Relaxed structures: Ba2AuAg3Ge4

Hydrostatic pressure was applied to Ba2AuAg3Ge4. The atoms and the lattice relaxed at each pressure.

Ba2AuAg3Ge4 (P-4m2), at 1.5 GPa, relaxed in r2SCAN (VASP):
{"group": "P-4m2", "cell": {"a": 4.586, "c": 10.715}, "sites": [["Ag", "1a", 0, 0, 0], ["Ag", "2g", 0, 0.5, 0.6271], ["Au", "1b", 0.5, 0.5, 0], ["Ba", "2g", 0, 0.5, 0.2494], ["Ge", "1c", 0.5, 0.5, 0.5], ["Ge", "1d", 0, 0, 0.5], ["Ge", "2g", 0, 0.5, 0.8741]]}

Ba2AuAg3Ge4 (P-4m2), at 1.5 GPa, relaxed in PBEsol (GPAW):
{"group": "P-4m2", "cell": {"a": 4.54, "c": 10.607}, "sites": [["Ag", "1a", 0, 0, 0], ["Ag", "2g", 0, 0.5, 0.6272], ["Au", "1b", 0.5, 0.5, 0], ["Ba", "2g", 0, 0.5, 0.2498], ["Ge", "1c", 0.5, 0.5, 0.5], ["Ge", "1d", 0, 0, 0.5], ["Ge", "2g", 0, 0.5, 0.8727]]}

Ba2AuAg3Ge4 (P-4m2), at 3 GPa, relaxed in r2SCAN (VASP):
{"group": "P-4m2", "cell": {"a": 4.554, "c": 10.657}, "sites": [["Ag", "1a", 0, 0, 0], ["Ag", "2g", 0, 0.5, 0.6276], ["Au", "1b", 0.5, 0.5, 0], ["Ba", "2g", 0, 0.5, 0.2497], ["Ge", "1c", 0.5, 0.5, 0.5], ["Ge", "1d", 0, 0, 0.5], ["Ge", "2g", 0, 0.5, 0.8736]]}

Ba2AuAg3Ge4 (P-4m2), at 3 GPa, relaxed in PBEsol (GPAW):
{"group": "P-4m2", "cell": {"a": 4.51, "c": 10.553}, "sites": [["Ag", "1a", 0, 0, 0], ["Ag", "2g", 0, 0.5, 0.6276], ["Au", "1b", 0.5, 0.5, 0], ["Ba", "2g", 0, 0.5, 0.2501], ["Ge", "1c", 0.5, 0.5, 0.5], ["Ge", "1d", 0, 0, 0.5], ["Ge", "2g", 0, 0.5, 0.8721]]}

Ba2AuAg3Ge4 (P-4m2), at 6 GPa, relaxed in r2SCAN (VASP):
{"group": "P-4m2", "cell": {"a": 4.497, "c": 10.56}, "sites": [["Ag", "1a", 0, 0, 0], ["Ag", "2g", 0, 0.5, 0.6284], ["Au", "1b", 0.5, 0.5, 0], ["Ba", "2g", 0, 0.5, 0.2502], ["Ge", "1c", 0.5, 0.5, 0.5], ["Ge", "1d", 0, 0, 0.5], ["Ge", "2g", 0, 0.5, 0.8726]]}

Ba2AuAg3Ge4 (P-4m2), at 6 GPa, relaxed in PBEsol (GPAW):
{"group": "P-4m2", "cell": {"a": 4.458, "c": 10.459}, "sites": [["Ag", "1a", 0, 0, 0], ["Ag", "2g", 0, 0.5, 0.6281], ["Au", "1b", 0.5, 0.5, 0], ["Ba", "2g", 0, 0.5, 0.2506], ["Ge", "1c", 0.5, 0.5, 0.5], ["Ge", "1d", 0, 0, 0.5], ["Ge", "2g", 0, 0.5, 0.8711]]}
